Relaxed structures from a DFT study of interstitial Cl in ZnO (P63mc)

They can include metastable forms and reference structures, such as a clean host or a free molecule. Learned potentials proposed many of the starting structures, and made any amorphous part.

A periodic cell (ClO36Zn36, charge -1), relaxed in r2SCAN:
73
Lattice="9.7064 0 0 4.8532 8.406 0 0 0 10.4233" pbc="T T T"
Zn 3.26 1.888 0.041
Zn 6.498 1.921 0.012
Zn 9.684 1.911 0.038
Zn 8.08 4.715 0
Zn 11.409 4.755 0.04
Zn 4.677 4.816 0.081
O 12.798 5.873 0.933
O 3.293 1.802 2.011
O 6.493 1.947 1.997
O 9.741 1.976 2.007
O 8.084 4.736 1.987
O 9.843 7.441 1.958
O 6.546 7.487 1.983
O 11.226 4.401 2.133
O 4.953 4.545 2.091
Cl 13.15 7.941 2.344
Zn 11.426 6.31 2.424
Zn 4.94 0.91 2.586
Zn 1.604 0.969 2.592
Zn 3.257 3.706 2.574
Zn 5.082 6.362 2.636
Zn 8.19 6.598 2.579
Zn 6.545 3.771 2.692
Zn 9.595 3.784 2.742
Zn 8.107 1.613 2.995
O 11.404 6.538 4.483
O 1.623 0.975 4.58
O 4.919 0.966 4.566
O 3.28 3.717 4.578
O 4.94 6.544 4.615
O 8.144 6.555 4.556
O 6.528 3.76 4.66
O 9.672 3.759 4.703
O 8.112 1.115 4.864
Zn 11.366 4.68 5.121
Zn 9.799 7.481 5.113
Zn 12.999 7.543 5.115
Zn 3.278 1.858 5.199
Zn 4.864 4.673 5.202
Zn 6.552 7.517 5.199
Zn 8.096 4.739 5.331
Zn 6.408 1.941 5.395
Zn 9.827 1.933 5.4
O 11.335 4.654 7.091
O 9.684 7.53 7.071
O 12.971 7.517 7.101
O 3.251 1.852 7.165
O 4.862 4.676 7.158
O 6.533 7.533 7.153
O 6.457 1.923 7.335
O 9.751 1.911 7.342
O 8.088 4.702 7.287
Zn 11.317 6.552 7.6
Zn 4.899 6.568 7.689
Zn 8.099 0.949 7.829
Zn 3.238 3.736 7.775
Zn 8.126 6.595 7.837
Zn 1.663 0.946 7.905
Zn 4.842 0.925 7.866
Zn 6.438 3.808 7.944
Zn 9.751 3.809 7.903
O 11.148 6.584 9.493
O 4.978 6.603 9.612
O 3.238 3.656 9.702
O 8.088 0.909 9.814
O 4.877 0.962 9.831
O 8.094 6.583 9.801
O 1.617 0.975 9.866
O 6.411 3.816 9.898
O 9.73 3.795 9.862
Zn 12.894 7.364 10.148
Zn 6.473 7.499 10.419
Zn 9.734 7.489 10.401

A periodic cell (ClO36Zn36, charge +1), relaxed in r2SCAN:
73
Lattice="9.7064 0 0 4.8532 8.406 0 0 0 10.4233" pbc="T T T"
Zn 4.856 4.702 0.002
Zn 6.494 7.492 0.004
O 10.334 2.281 1.685
Cl 9.331 0.907 1.885
O 3.319 1.926 1.945
O 11.381 4.708 1.948
O 6.38 1.875 1.967
O 8.101 4.611 1.963
O 4.876 4.701 1.973
O 6.564 7.417 1.988
O 12.877 7.433 2.014
O 9.7 7.462 1.981
Zn 4.791 0.906 2.606
Zn 6.455 3.734 2.602
Zn 3.268 3.772 2.6
Zn 4.883 6.54 2.608
Zn 8.126 6.457 2.616
Zn 11.263 6.488 2.629
Zn 1.964 0.814 2.697
Zn 9.753 3.89 2.651
Zn 7.397 0.679 3.026
O 1.637 0.94 4.596
O 4.86 0.933 4.58
O 6.463 3.742 4.573
O 9.704 3.717 4.584
O 3.245 3.753 4.571
O 8.106 6.536 4.582
O 4.855 6.555 4.574
O 11.316 6.555 4.59
O 8 0.905 4.8
Zn 9.697 1.841 5.202
Zn 3.258 1.907 5.233
Zn 4.86 4.693 5.221
Zn 8.077 4.671 5.206
Zn 11.336 4.674 5.203
Zn 6.482 7.453 5.216
Zn 6.383 1.951 5.34
Zn 12.958 7.386 5.312
Zn 9.7 7.479 5.255
O 3.251 1.895 7.186
O 9.716 1.873 7.186
O 4.852 4.697 7.189
O 8.058 4.684 7.163
O 11.343 4.692 7.158
O 6.463 7.458 7.176
O 9.692 7.479 7.212
O 6.428 1.903 7.266
O 12.938 7.449 7.252
Zn 9.703 3.782 7.701
Zn 1.65 0.917 7.751
Zn 8.06 0.933 7.75
Zn 3.24 3.761 7.819
Zn 8.074 6.534 7.827
Zn 11.299 6.535 7.837
Zn 4.828 0.927 7.858
Zn 6.456 3.775 7.856
Zn 4.861 6.543 7.868
O 1.676 0.925 9.727
O 8.105 0.997 9.721
O 9.725 3.862 9.678
O 4.867 0.944 9.819
O 3.246 3.764 9.788
O 6.475 3.765 9.822
O 4.849 6.585 9.843
O 8.093 6.551 9.793
O 11.331 6.582 9.803
Zn 9.783 1.977 10.01
Zn 3.251 1.899 10.397
Zn 6.493 1.887 10.403
Zn 8.103 4.689 10.406
Zn 11.349 4.711 10.4
Zn 9.701 7.484 10.418
Zn 12.928 7.541 10.394

A periodic cell (ClO36Zn36, atomic moments summing to 0.9 μB), relaxed in r2SCAN:
73
Lattice="9.7064 0 0 4.8532 8.406 0 0 0 10.4233" pbc="T T T"
Zn 3.255 1.906 0.032
Zn 9.68 1.893 0.029
Zn 8.075 4.716 0.005
Zn 11.332 4.741 0.036
Zn 6.477 7.516 0.009
Zn 4.743 4.808 0.075
O 12.695 5.883 0.921
O 3.294 1.849 2
O 6.484 1.935 1.985
O 9.739 1.942 2.002
O 8.085 4.724 1.991
O 6.608 7.51 1.993
O 9.844 7.464 1.952
O 11.218 4.421 2.058
O 4.947 4.627 2.076
Cl 13.227 7.811 2.207
Zn 11.344 6.326 2.512
Zn 4.911 0.926 2.596
Zn 1.633 0.985 2.606
Zn 3.266 3.737 2.582
Zn 8.222 6.582 2.6
Zn 9.598 3.749 2.714
Zn 6.526 3.76 2.68
Zn 5.245 6.378 2.769
Zn 8.095 1.497 2.916
O 11.403 6.534 4.504
O 1.639 0.98 4.585
O 4.909 0.966 4.569
O 3.29 3.743 4.571
O 6.524 3.762 4.647
O 8.149 6.554 4.57
O 9.688 3.759 4.665
O 4.959 6.553 4.687
O 8.116 1.05 4.785
Zn 11.369 4.664 5.15
Zn 9.79 7.49 5.13
Zn 3.281 1.881 5.208
Zn 6.584 7.541 5.245
Zn 12.999 7.51 5.164
Zn 6.437 1.926 5.343
Zn 9.804 1.919 5.348
Zn 4.877 4.664 5.253
Zn 8.105 4.729 5.316
O 11.332 4.642 7.112
O 9.692 7.527 7.087
O 3.253 1.883 7.178
O 4.855 4.682 7.204
O 6.533 7.54 7.193
O 12.955 7.503 7.15
O 6.463 1.923 7.286
O 9.742 1.905 7.294
O 8.091 4.705 7.273
Zn 11.297 6.529 7.617
Zn 4.91 6.573 7.718
Zn 4.85 0.939 7.839
Zn 8.096 0.966 7.807
Zn 3.233 3.75 7.819
Zn 8.129 6.591 7.844
Zn 1.659 0.968 7.896
Zn 6.452 3.795 7.918
Zn 9.732 3.788 7.883
O 11.129 6.536 9.53
O 4.945 6.613 9.667
O 8.074 0.93 9.792
O 4.865 0.975 9.809
O 3.214 3.724 9.768
O 9.717 3.779 9.85
O 8.086 6.582 9.809
O 1.619 0.987 9.859
O 6.42 3.81 9.877
Zn 12.872 7.399 10.073
Zn 6.485 1.923 10.422
Zn 9.71 7.513 10.399

A periodic cell (ClO36Zn36, charge +1), relaxed in r2SCAN:
73
Lattice="9.7064 0 0 4.8532 8.406 0 0 0 10.4233" pbc="T T T"
Zn 9.695 1.911 0.038
Zn 4.859 4.707 0.046
Zn 8.106 4.679 0.033
Zn 6.442 7.478 0.043
Zn 12.967 7.489 0.048
Zn 11.333 4.69 0.061
Zn 4.721 0.869 1.65
O 3.122 1.922 1.784
O 9.686 7.365 1.784
O 6.474 1.886 1.876
O 9.691 1.901 1.997
O 4.849 4.665 2.012
O 8.088 4.666 1.991
O 11.34 4.696 2.022
O 6.453 7.478 2.006
O 12.928 7.5 2.015
Zn 1.611 0.953 2.571
Zn 8.085 0.964 2.603
Zn 3.236 3.7 2.6
Zn 6.474 3.744 2.601
Zn 9.715 3.766 2.611
Zn 4.83 6.537 2.619
Zn 8.089 6.546 2.57
Zn 11.286 6.582 2.598
Cl 5.329 1.229 3.881
O 1.639 0.953 4.546
O 8.107 6.575 4.545
O 8.194 0.978 4.59
O 3.262 3.729 4.585
O 6.546 3.828 4.587
O 9.751 3.783 4.585
O 4.855 6.549 4.584
O 11.324 6.596 4.585
Zn 9.792 1.924 5.198
Zn 4.882 4.686 5.193
Zn 8.158 4.745 5.196
Zn 11.376 4.722 5.176
Zn 6.48 7.49 5.168
Zn 12.968 7.51 5.196
O 4.563 0.79 5.32
Zn 3 2.009 5.424
Zn 6.916 2.142 5.447
Zn 9.703 7.234 5.418
O 11.317 4.687 7.148
O 6.45 7.484 7.143
O 9.685 1.908 7.166
O 4.854 4.694 7.165
O 8.091 4.67 7.165
O 12.951 7.487 7.166
O 6.5 1.903 7.296
O 3.164 1.915 7.379
O 9.697 7.414 7.373
Zn 1.527 0.903 7.832
Zn 4.836 0.941 7.762
Zn 8.134 0.908 7.843
Zn 3.232 3.833 7.833
Zn 6.455 3.815 7.844
Zn 9.713 3.766 7.827
Zn 7.997 6.516 7.83
Zn 11.39 6.517 7.833
Zn 4.848 6.55 7.823
O 1.533 0.907 9.784
O 8.118 0.933 9.798
O 3.244 3.826 9.787
O 6.47 3.795 9.798
O 9.723 3.766 9.799
O 8.01 6.518 9.783
O 11.398 6.525 9.788
O 4.846 6.55 9.792
O 4.836 0.943 9.856
Zn 3.103 1.949 10.195
Zn 9.705 7.346 10.196
Zn 6.533 1.926 10.281

A periodic cell (ClO36Zn36, atomic moments summing to 0.9 μB), relaxed in r2SCAN:
73
Lattice="9.7064 0 0 4.8532 8.406 0 0 0 10.4233" pbc="T T T"
Cl 10.103 7.71 1.067
O 9.705 1.866 1.941
O 4.859 4.675 1.936
O 3.271 1.851 1.958
O 6.441 1.897 1.986
O 8.099 4.725 1.951
O 11.323 4.714 1.954
O 12.949 7.434 1.984
O 6.523 7.454 1.954
Zn 1.62 0.931 2.534
Zn 8.071 0.925 2.516
Zn 3.238 3.742 2.512
Zn 9.705 3.737 2.531
Zn 6.479 3.766 2.544
Zn 4.88 6.532 2.544
Zn 4.843 1.043 2.819
Zn 7.97 6.468 2.809
Zn 11.411 6.481 2.813
O 9.62 7.421 3.195
O 1.603 0.95 4.511
O 8.119 0.953 4.496
O 9.712 3.716 4.508
O 3.266 3.754 4.488
O 6.464 3.763 4.516
O 4.873 6.522 4.515
O 4.865 1.048 4.826
O 11.427 6.493 4.823
O 7.984 6.476 4.851
Zn 3.158 1.934 5.172
Zn 6.576 1.931 5.171
Zn 9.711 1.872 5.202
Zn 8.101 4.567 5.204
Zn 11.34 4.572 5.167
Zn 4.861 4.677 5.194
Zn 6.391 7.534 5.205
Zn 9.697 7.465 5.189
Zn 13.046 7.532 5.168
O 3.135 1.916 7.125
O 6.565 1.913 7.127
O 11.315 4.557 7.122
O 13.028 7.531 7.124
O 9.699 1.862 7.167
O 8.088 4.574 7.162
O 4.847 4.668 7.177
O 6.389 7.518 7.164
O 9.702 7.47 7.214
Zn 4.85 1.095 7.467
Zn 7.953 6.459 7.546
Zn 11.463 6.453 7.467
Zn 1.596 0.945 7.839
Zn 8.095 0.937 7.846
Zn 3.232 3.735 7.85
Zn 6.454 3.727 7.849
Zn 9.705 3.71 7.836
Zn 4.836 6.53 7.85
Zn 9.726 7.484 9.318
O 4.839 1.101 9.439
O 11.455 6.444 9.444
O 8.03 6.504 9.547
O 1.629 0.931 9.807
O 8.062 0.919 9.816
O 3.232 3.735 9.813
O 6.489 3.733 9.811
O 9.71 3.744 9.805
O 4.858 6.556 9.812
Zn 3.294 1.834 10.389
Zn 6.399 1.834 10.405
Zn 9.699 1.862 10.395
Zn 4.865 4.678 10.392
Zn 8.102 4.734 10.387
Zn 11.322 4.736 10.387
Zn 6.533 7.448 10.389
Zn 12.874 7.429 10.404

A periodic cell (ClO36Zn36, charge -1), relaxed in r2SCAN:
73
Lattice="9.7064 0 0 4.8532 8.406 0 0 0 10.4233" pbc="T T T"
Zn 6.515 1.868 0.057
Zn 9.699 1.863 0.058
Zn 8.111 4.659 0.061
Zn 6.483 7.448 0.059
Zn 9.741 7.446 0.062
Zn 12.966 7.482 0.051
Zn 3.244 3.781 1.517
O 5.089 4.74 1.563
O 11.11 4.745 1.566
O 3.246 1.828 1.767
O 6.477 1.873 2.022
O 9.724 1.871 2.024
O 8.1 4.662 2.021
O 6.473 7.491 2.021
O 9.727 7.494 2.021
O 12.953 7.454 2.012
Zn 8.098 0.915 2.599
Zn 1.685 0.976 2.593
Zn 4.806 0.981 2.595
Zn 6.416 3.772 2.578
Zn 9.78 3.771 2.578
Zn 4.87 6.431 2.6
Zn 11.327 6.436 2.605
Zn 8.099 6.542 2.584
Cl 3.246 4.587 3.535
O 1.693 0.988 4.575
O 4.819 0.991 4.576
O 8.108 0.961 4.566
O 6.44 3.781 4.572
O 9.779 3.777 4.57
O 4.938 6.565 4.633
O 8.112 6.562 4.553
O 11.282 6.571 4.636
Zn 6.477 1.891 5.144
Zn 9.743 1.888 5.141
Zn 8.114 4.689 5.122
Zn 12.967 7.471 5.122
Zn 6.526 7.52 5.186
Zn 9.697 7.524 5.188
Zn 4.877 4.689 5.428
Zn 11.339 4.687 5.427
Zn 3.255 1.796 5.456
O 3.256 3.639 5.846
O 6.509 1.84 7.123
O 9.701 1.839 7.119
O 8.108 4.696 7.093
O 12.963 7.509 7.108
O 6.526 7.468 7.154
O 9.7 7.466 7.156
O 3.252 1.663 7.516
O 5.002 4.744 7.474
O 11.215 4.737 7.473
Zn 1.533 0.876 7.846
Zn 4.968 0.874 7.847
Zn 8.105 0.927 7.828
Zn 3.257 3.687 7.787
Zn 6.589 3.682 7.766
Zn 9.623 3.678 7.769
Zn 8.112 6.526 7.823
Zn 4.874 6.646 7.767
Zn 11.351 6.64 7.766
O 6.605 3.658 9.722
O 9.611 3.653 9.724
O 4.864 6.658 9.731
O 11.359 6.656 9.732
O 1.548 0.888 9.815
O 4.96 0.886 9.815
O 8.105 0.929 9.794
O 3.253 3.728 9.829
O 8.11 6.528 9.811
Zn 5.019 4.742 10.036
Zn 11.194 4.742 10.031
Zn 3.255 1.722 10.168

A periodic cell (ClO70Zn70, charge -1), relaxed in r2SCAN:
141
Lattice="9.7064 5.604 -5.2116 3.2355 11.208 5.2116 11.3242 -2.802 5.2116" pbc="T T T"
O 8.129 4.716 -3.284
O 11.334 4.71 -3.233
O 9.726 7.483 -3.249
Zn 6.535 3.748 -2.715
Zn 9.72 3.772 -2.619
Zn 8.121 6.557 -2.591
Zn 11.369 6.597 -2.611
Cl 12.951 10.109 -1.619
O 6.583 3.694 -0.752
O 1.549 0.89 -0.701
O 9.708 3.76 -0.647
O 12.938 3.755 -0.601
O 16.184 3.752 -0.63
O 8.104 6.544 -0.613
O 11.355 6.564 -0.63
O 14.506 6.586 -0.621
O 9.765 9.352 -0.631
O 11.282 12.138 -0.559
O 14.624 12.152 -0.535
Zn 5.012 4.735 -0.326
Zn 3.222 1.717 -0.218
Zn 14.572 4.71 -0.055
Zn 6.463 1.895 0.03
Zn 9.684 1.908 0.01
Zn 12.952 1.893 0.028
Zn 8.101 4.674 0.032
Zn 11.305 4.696 -0.009
Zn 17.818 4.684 -0.044
Zn 6.477 7.464 0.038
Zn 9.731 7.489 0.018
Zn 16.133 7.5 0.02
Zn 8.127 10.248 -0.006
Zn 12.943 13.021 0.011
Zn 11.322 10.264 0.248
Zn 12.924 7.371 0.276
Zn 14.569 10.274 0.263
O 12.952 9.216 0.692
Zn 3.231 3.785 1.526
O 5.07 4.73 1.602
O 3.227 1.827 1.765
O 14.6 4.658 1.912
O 17.851 4.679 1.933
O 4.858 -0.876 2.036
O 6.442 1.895 1.998
O 9.654 1.861 1.977
O 12.939 1.879 2.024
O 16.188 1.868 1.977
O 11.255 4.629 1.958
O 8.094 4.654 2.004
O 6.445 7.447 2.01
O 9.679 7.457 2.001
O 16.189 7.46 2.004
O 19.409 7.45 1.984
O 8.048 10.233 1.972
O 17.843 10.273 1.996
O 9.696 13.097 1.95
O 12.946 13.103 2.007
O 16.22 13.133 2.036
O 11.16 10.357 2.235
O 12.921 7.19 2.283
O 14.712 10.37 2.263
Zn 11.274 0.888 2.475
Zn 12.944 3.819 2.509
Zn 16.22 3.772 2.503
Zn 8.043 0.924 2.603
Zn 14.57 0.929 2.559
Zn 4.792 1.025 2.621
Zn 6.414 3.775 2.622
Zn 8.061 6.519 2.627
Zn 17.811 6.524 2.62
Zn 21.088 6.559 2.595
Zn 12.924 9.278 2.618
Zn 19.443 9.311 2.615
Zn 8.137 12.099 2.555
Zn 16.18 14.997 2.629
Zn 9.679 3.697 2.651
Zn 4.856 6.407 2.663
Zn 11.217 6.451 2.723
Zn 14.635 6.467 2.71
Zn 6.458 9.298 2.655
Zn 9.631 9.301 2.707
Zn 16.26 9.312 2.677
Zn 17.786 12.124 2.656
Zn 11.314 12.215 2.67
Zn 14.582 12.235 2.677
O 11.215 0.874 4.446
O 9.705 -1.873 4.535
O 12.95 3.828 4.479
O 16.199 3.817 4.468
O 8.148 12.112 4.533
O 14.563 0.929 4.588
O 8.035 0.953 4.582
O 9.704 3.714 4.622
O 6.429 3.768 4.607
O 8.087 6.527 4.609
O 17.829 6.519 4.591
O 3.233 9.296 4.582
O 12.931 9.306 4.594
O 19.407 9.323 4.598
O 6.485 9.362 4.628
O 17.789 12.138 4.641
O 11.319 12.165 4.649
O 21.022 12.164 4.59
O 11.27 6.497 4.696
O 14.611 6.502 4.681
O 9.677 9.305 4.685
O 16.226 9.3 4.659
O 14.557 12.188 4.668
Zn 12.78 1.938 4.867
Zn 14.565 10.263 5.105
Zn 11.308 -0.935 5.2
Zn 9.679 1.836 5.221
Zn 8.075 4.657 5.224
Zn 12.944 7.424 5.179
Zn 4.826 10.249 5.21
Zn 11.328 10.274 5.184
Zn 17.816 10.267 5.246
Zn 21.019 10.289 5.187
Zn 19.41 13.101 5.192
Zn 22.668 13.08 5.163
Zn 11.331 4.624 5.276
Zn 14.58 4.621 5.255
Zn 9.678 7.446 5.303
Zn 16.224 7.437 5.261
Zn 6.499 7.492 5.266
Zn 8.094 10.287 5.278
O 12.728 1.922 6.801
O 14.549 10.238 7.104
O 11.363 4.637 7.246
O 14.573 4.588 7.217
O 12.953 7.435 7.184
O 16.172 7.419 7.229
O 11.323 10.271 7.182
O 17.802 10.256 7.234
O 9.699 7.466 7.271
Zn 16.138 9.303 7.742
Zn 11.338 6.513 7.817
Zn 14.549 6.457 7.809
Zn 12.943 9.311 7.764
Zn 9.706 9.354 7.81
Zn 12.967 3.597 7.854

A periodic cell (ClO70Zn70, charge +1), relaxed in r2SCAN:
141
Lattice="9.7064 5.604 -5.2116 3.2355 11.208 5.2116 11.3242 -2.802 5.2116" pbc="T T T"
O 8.109 4.68 -3.269
O 11.336 4.68 -3.262
O 9.69 7.486 -3.257
Zn 6.486 3.767 -2.661
Zn 11.316 6.548 -2.652
Zn 9.719 3.747 -2.63
Zn 8.084 6.541 -2.641
Cl 15.039 6.819 -1.299
O 1.549 0.9 -0.702
O 9.715 3.743 -0.652
O 12.908 3.686 -0.677
O 6.489 3.783 -0.679
O 8.066 6.541 -0.665
O 11.263 6.538 -0.677
O 16.155 3.768 -0.632
O 9.713 9.349 -0.617
O 12.954 9.31 -0.631
O 11.325 12.158 -0.635
Zn 3.094 1.941 -0.216
Zn 6.566 1.924 -0.157
Zn 12.914 1.824 -0.025
Zn 9.735 1.885 -0.016
Zn 4.874 4.669 0.005
Zn 8.116 4.689 -0.017
Zn 11.332 4.678 -0.025
Zn 17.785 4.705 -0.007
Zn 6.471 7.465 0.012
Zn 9.653 7.474 -0.024
Zn 14.582 10.249 -0.006
Zn 8.105 10.286 0.027
Zn 11.338 10.301 -0.037
Zn 12.954 13.082 -0.034
O 14.207 6.336 0.071
Zn 14.5 4.354 0.19
Zn 12.637 7.583 0.19
Zn 16.672 7.76 0.193
Zn 4.763 0.884 1.644
O 3.135 1.907 1.787
O 6.508 1.891 1.86
O 12.924 1.88 1.948
O 16.194 1.889 1.933
O 9.703 7.456 1.948
O 11.348 10.283 1.938
O 12.958 13.094 1.943
O 9.72 1.883 1.96
O 4.857 4.637 1.981
O 1.636 4.668 2.006
O 8.105 4.677 1.959
O 11.329 4.678 1.957
O 17.786 4.687 1.968
O 6.464 7.444 1.976
O 16.238 7.51 2.033
O 19.43 7.485 1.992
O 8.095 10.274 2.015
O 14.567 10.262 1.969
O 17.813 10.288 1.989
O 9.708 13.081 1.998
O 16.176 13.06 1.954
O 14.554 4.598 2.117
O 12.874 7.506 2.118
Zn 14.565 0.986 2.542
Zn 14.562 6.541 2.515
Zn 6.438 9.322 2.533
Zn 9.75 9.323 2.543
Zn 11.324 0.936 2.605
Zn 8.11 0.953 2.589
Zn 3.247 3.692 2.601
Zn 6.495 3.747 2.588
Zn 9.715 3.743 2.601
Zn 4.837 6.517 2.585
Zn 8.086 6.54 2.602
Zn 21.046 6.535 2.618
Zn 19.415 9.345 2.642
Zn 8.093 12.148 2.61
Zn 11.356 12.146 2.552
Zn 14.556 12.141 2.572
Zn 17.794 12.162 2.615
Zn 16.179 14.936 2.559
Zn 12.888 3.716 2.669
Zn 16.221 3.719 2.659
Zn 11.274 6.509 2.67
Zn 17.848 6.519 2.662
Zn 12.947 9.389 2.661
Zn 16.185 9.399 2.66
O 14.584 0.998 4.517
O 14.566 6.542 4.524
O 6.407 9.299 4.509
O 9.773 9.335 4.517
O 11.373 12.138 4.533
O 14.548 12.122 4.547
O 9.672 -1.859 4.563
O 11.408 0.924 4.577
O 8.244 0.968 4.578
O 12.931 3.741 4.63
O 16.186 3.734 4.618
O 9.731 3.753 4.584
O 6.575 3.855 4.578
O 4.841 6.505 4.563
O 11.319 6.532 4.63
O 17.819 6.539 4.62
O 8.119 6.619 4.574
O 3.229 9.338 4.553
O 12.945 9.35 4.619
O 19.42 9.346 4.616
O 16.189 9.363 4.619
O 17.802 12.145 4.591
O 21.041 12.141 4.575
O 8.079 12.139 4.657
Zn 8.079 10.119 4.997
Zn 11.291 -0.945 5.193
Zn 9.859 1.896 5.235
Zn 12.99 1.883 5.249
Zn 14.566 4.69 5.188
Zn 8.185 4.793 5.231
Zn 6.442 7.45 5.193
Zn 9.738 7.512 5.246
Zn 12.962 7.467 5.188
Zn 16.167 7.468 5.161
Zn 4.84 10.268 5.188
Zn 11.334 10.295 5.218
Zn 14.554 10.279 5.224
Zn 17.812 10.284 5.238
Zn 21.043 10.286 5.219
Zn 19.438 13.08 5.167
Zn 22.658 13.086 5.177
Zn 11.332 4.68 5.264
O 8.07 10.172 7
O 16.163 7.467 7.135
O 11.32 4.672 7.227
O 14.562 4.672 7.171
O 9.708 7.494 7.215
O 12.942 7.477 7.172
O 11.296 10.298 7.194
O 14.531 10.288 7.188
O 17.796 10.285 7.225
Zn 16.144 9.326 7.745
Zn 12.952 3.745 7.811
Zn 11.331 6.549 7.809
Zn 14.558 6.539 7.791
Zn 12.915 9.34 7.796
Zn 9.671 9.377 7.812

A periodic cell (ClO70Zn70, atomic moments summing to 0.9 μB), relaxed in r2SCAN:
141
Lattice="9.7064 5.604 -5.2116 3.2355 11.208 5.2116 11.3242 -2.802 5.2116" pbc="T T T"
O 8.092 4.592 -3.306
O 11.322 4.588 -3.322
O 9.713 7.477 -3.21
Zn 7.955 6.462 -2.854
Zn 11.48 6.464 -2.909
Zn 6.466 3.723 -2.601
Zn 9.711 3.738 -2.587
Zn 9.726 7.485 -1.082
O 9.709 9.493 -0.951
O 8.026 6.501 -0.872
O 11.458 6.468 -0.95
O 16.145 3.734 -0.661
O 1.635 0.932 -0.6
O 6.492 3.747 -0.628
O 12.918 3.747 -0.575
O 19.406 3.733 -0.564
O 9.712 3.782 -0.613
O 14.532 6.56 -0.6
O 12.912 9.326 -0.614
O 11.329 12.11 -0.6
Zn 3.287 1.915 -0.095
Zn 17.742 4.691 -0.07
Zn 6.477 1.878 -0.009
Zn 9.719 1.924 0.032
Zn 12.941 1.875 0.004
Zn 4.879 4.684 -0.001
Zn 8.095 4.744 -0.01
Zn 14.55 4.687 -0.005
Zn 11.315 4.763 -0.002
Zn 6.538 7.44 -0.011
Zn 12.867 7.452 0.026
Zn 16.144 7.473 0.036
Zn 8.162 10.221 -0.002
Zn 11.265 10.222 0.024
Zn 14.534 10.265 0.015
Zn 12.925 13.05 0.037
Cl 10.047 7.672 1.1
O 3.319 1.929 1.874
O 16.206 1.885 1.944
O 1.711 4.715 1.874
O 17.728 4.713 1.906
O 19.34 7.514 1.89
O 4.808 -0.907 2.041
O 6.467 1.878 1.968
O 9.715 1.915 2.013
O 12.94 1.878 1.987
O 4.865 4.679 1.977
O 8.069 4.707 1.974
O 11.321 4.733 1.982
O 14.559 4.678 1.977
O 6.494 7.436 1.973
O 12.942 7.449 2.025
O 16.173 7.474 2.007
O 8.14 10.241 1.981
O 11.302 10.287 2.023
O 14.537 10.263 1.997
O 9.712 13.072 1.975
O 12.939 13.073 2.008
O 17.772 10.236 2.075
O 16.131 13.079 2.074
Zn 21.043 6.711 2.301
Zn 14.585 0.951 2.538
Zn 4.861 0.965 2.645
Zn 8.085 0.972 2.597
Zn 11.325 0.955 2.616
Zn 3.25 3.746 2.624
Zn 6.467 3.733 2.612
Zn 16.163 3.739 2.61
Zn 9.704 3.803 2.601
Zn 12.93 3.759 2.568
Zn 4.848 6.54 2.611
Zn 14.566 6.534 2.634
Zn 17.798 6.543 2.623
Zn 6.527 9.304 2.6
Zn 12.918 9.328 2.63
Zn 8.101 12.122 2.566
Zn 17.773 12.132 2.599
Zn 11.323 12.15 2.634
Zn 16.135 9.325 2.663
Zn 19.4 9.325 2.669
Zn 14.524 12.116 2.663
Zn 16.157 14.944 2.67
Zn 7.937 6.45 2.857
Zn 11.404 6.499 2.85
Zn 9.711 9.43 2.85
O 9.589 7.403 3.247
O 14.608 0.962 4.51
O 12.954 3.756 4.546
O 8.112 12.143 4.544
O 11.331 0.95 4.612
O 8.05 0.958 4.565
O 6.445 3.721 4.591
O 16.197 3.749 4.583
O 9.701 3.77 4.579
O 4.826 6.528 4.59
O 14.604 6.549 4.615
O 17.836 6.519 4.597
O 3.236 9.298 4.564
O 6.497 9.32 4.577
O 12.956 9.35 4.615
O 16.17 9.329 4.637
O 19.408 9.315 4.636
O 14.547 12.143 4.637
O 17.783 12.136 4.593
O 21.011 12.117 4.55
O 11.355 12.176 4.615
O 11.433 6.494 4.831
O 9.723 9.457 4.83
O 7.941 6.453 4.865
Zn 9.665 1.892 5.134
Zn 13.008 1.889 5.117
Zn 4.852 10.226 5.135
Zn 22.639 13.021 5.142
Zn 11.332 -0.93 5.179
Zn 14.572 4.671 5.203
Zn 9.674 7.453 5.23
Zn 16.232 7.455 5.243
Zn 17.799 10.272 5.216
Zn 21.039 10.259 5.205
Zn 19.414 13.078 5.172
Zn 8.063 4.575 5.32
Zn 11.34 4.606 5.283
Zn 6.376 7.499 5.32
Zn 13.021 7.504 5.293
Zn 8.042 10.321 5.281
Zn 11.39 10.328 5.294
Zn 14.569 10.28 5.259
O 14.565 4.665 7.18
O 9.69 7.465 7.201
O 16.221 7.458 7.224
O 14.57 10.281 7.243
O 17.801 10.271 7.199
O 11.324 4.62 7.254
O 12.971 7.489 7.269
O 11.351 10.294 7.271
Zn 11.321 6.525 7.774
Zn 14.59 6.519 7.807
Zn 9.692 9.346 7.775
Zn 16.195 9.331 7.827
Zn 12.971 3.73 7.857
Zn 12.954 9.349 7.874
